Relaxed structures: NaLaHf2O6

A uniaxial stress strained NaLaHf2O6 along [001]. Positive strain is tensile. The atoms and the rest of the lattice relaxed, so that the only stress is the imposed one.

NaLaHf2O6 (I-42m), -1% uniaxial strain along [001], relaxed in PBEsol (VASP):
{"group": "I-42m", "cell": {"a": 5.648, "c": 8.154}, "sites": [["Hf", "4d", 0, 0.5, 0.25], ["La", "2b", 0, 0, 0.5], ["Na", "2a", 0, 0, 0], ["O", "4c", 0, 0.5, 0], ["O", "8i", 0.1849, 0.1849, 0.7364]]}

NaLaHf2O6 (I-42m), +1% uniaxial strain along [001], relaxed in PBEsol (VASP):
{"group": "I-42m", "cell": {"a": 5.618, "c": 8.319}, "sites": [["Hf", "4d", 0, 0.5, 0.25], ["La", "2b", 0, 0, 0.5], ["Na", "2a", 0, 0, 0], ["O", "4c", 0, 0.5, 0], ["O", "8i", 0.1838, 0.1838, 0.734]]}

NaLaHf2O6 (I-42m), +2% uniaxial strain along [001], relaxed in PBEsol (VASP):
{"group": "I-42m", "cell": {"a": 5.603, "c": 8.401}, "sites": [["Hf", "4d", 0, 0.5, 0.25], ["La", "2b", 0, 0, 0.5], ["Na", "2a", 0, 0, 0], ["O", "4c", 0, 0.5, 0], ["O", "8i", 0.1833, 0.1833, 0.7327]]}

NaLaHf2O6 (I-42m), +2% uniaxial strain along [001], other dimensions held, relaxed in PBEsol (VASP):
{"group": "I-42m", "cell": {"a": 5.632, "c": 8.401}, "sites": [["Hf", "4d", 0, 0.5, 0.25], ["La", "2b", 0, 0, 0.5], ["Na", "2a", 0, 0, 0], ["O", "4c", 0, 0.5, 0], ["O", "8i", 0.1847, 0.1847, 0.7322]]}
